Computed properties of TiMoIrAl (F-43m)

TiMoIrAl was modelled from TiMoRuAl (F-43m; itself made from TiRu2Al by substitution) by replacing Ru by Ir.

Method
The DFT code relaxed the cell in PBEsol, with the DFT code's soft PAW datasets, plane waves to 420 eV, Gaussian smearing of 0.1 eV. A copy was also relaxed with the machine-learned potential MACE-MPA-0.

Computing times, on virtual CPUs of a shared Intel Xeon (Granite Rapids) server
Method | k-points | One run
PBEsol | 11×11×11 | 19 s on 1 CPU
r2SCAN | 11×11×11 | 20 s on 1 CPU
MACE-MPA-0 | n/a | under 1 s on 1 CPU
One run is the wall time to compute the 4-atom cell from scratch, at fixed geometry with those k-points, plus any analysis of its bands, orbitals and charges, which differs between methods.

The plasma energy is the unscreened one, from the bands' slopes on the Fermi surface, which was sampled on a fine grid of its own, and not on the k-mesh. It is not the plasmon's energy, which is shifted by transitions between bands. Among metals that have been measured, Drude fits to optical data mostly come within 10% of such values for simple and noble metals. They are up to about 40% lower for transition metals and their compounds, and lower still for strongly correlated ones. Spin-orbit coupling can matter with Ir: in tests on metals with 5d elements, it lowered the plasma energy by 5% typically and 17% at most. The resistivity is only the part that phonons cause in a perfect, ordered crystal, by the Boltzmann equation with harmonic phonons and no thermal expansion. In tests, half of 39 compounds measured 1.2 to 2 times PBEsol's, in part from their defects. A third measured more, carbides often several times as much, and a few somewhat less. Spin-orbit coupling is left out, and can matter with Ir: in tests with Ta, W, Re, Ir and Pt, leaving it out put the resistivity 4 to 36% low. With a mean free path under about 3 nm a real metal's resistivity begins to saturate. That is left out, and may be why PBEsol puts titanium's and vanadium's about 25% high.

Structure
The crystal is cubic (F-43m). Its primitive cell in extended XYZ format, in Å:
4
Lattice="0 3.0674 3.0674 3.0674 0 3.0674 3.0674 3.0674 0" pbc="T T T"
Al 0 0 0
Ti 3.067 3.067 3.067
Mo 1.534 1.534 1.534
Ir 4.601 4.601 4.601

Properties
Method | Formation energy (eV/atom) | Volume per atom (Å³) | Resistivity from phonons at 300 K (mean over directions), in μΩ cm | Drude plasma energy (mean over directions), in eV
PBEsol | −0.508 | 14.43 | 33.3 | 4.77
MACE-MPA-0 | −0.520 | 14.63 | n/a | n/a

It has no band gap in PBEsol.

Stability
At 0 K, PBEsol finds no imaginary vibration in a supercell of 108 atoms.